Relaxed structures: Si

One point defect at a time was put into pure Si: Si vacancy; Li interstitial; Cu interstitial. The perfect cell has 32 atoms. Its lattice was held, and the atoms relaxed.

A neutral Si vacancy in Si (Fd-3m), 32-atom cell, spin-polarized, relaxed in PBEsol (VASP):
{"group": "I-43m", "cell": {"a": 10.871}, "sites": [["Si", "6b", 0, 0, 0.5], ["Si", "8c", 0.116, 0.116, 0.884], ["Si", "24g", 0.0004, 0.2468, 0.7532], ["Si", "24g", 0.1256, 0.3739, 0.6261]]}

A neutral Li interstitial in Si (Fd-3m), 32-atom cell, relaxed in PBEsol (VASP):
{"group": "I-43m", "cell": {"a": 10.871}, "sites": [["Li", "2a", 0, 0, 0], ["Si", "8c", 0.1296, 0.1296, 0.1296], ["Si", "8c", 0.2466, 0.2466, 0.7534], ["Si", "12d", 0, 0.25, 0.5], ["Si", "12e", 0, 0, 0.2509], ["Si", "24g", 0.1243, 0.3754, 0.3754]]}

A neutral Cu interstitial in Si (Fd-3m), 32-atom cell, spin-polarized, relaxed in PBEsol (VASP):
{"group": "I-43m", "cell": {"a": 10.871}, "sites": [["Cu", "2a", 0, 0, 0], ["Si", "8c", 0.1287, 0.1287, 0.1287], ["Si", "8c", 0.2467, 0.2467, 0.7533], ["Si", "12d", 0, 0.25, 0.5], ["Si", "12e", 0, 0, 0.2507], ["Si", "24g", 0.1244, 0.3755, 0.3755]]}

A neutral Cu interstitial in Si (Fd-3m), 32-atom cell, spin-polarized, relaxed in r2SCAN (VASP):
{"group": "I-43m", "cell": {"a": 10.88}, "sites": [["Cu", "2a", 0, 0, 0], ["Si", "8c", 0.1283, 0.1283, 0.1283], ["Si", "8c", 0.2471, 0.2471, 0.7529], ["Si", "12d", 0, 0.25, 0.5], ["Si", "12e", 0, 0, 0.2512], ["Si", "24g", 0.1243, 0.3754, 0.3754]]}
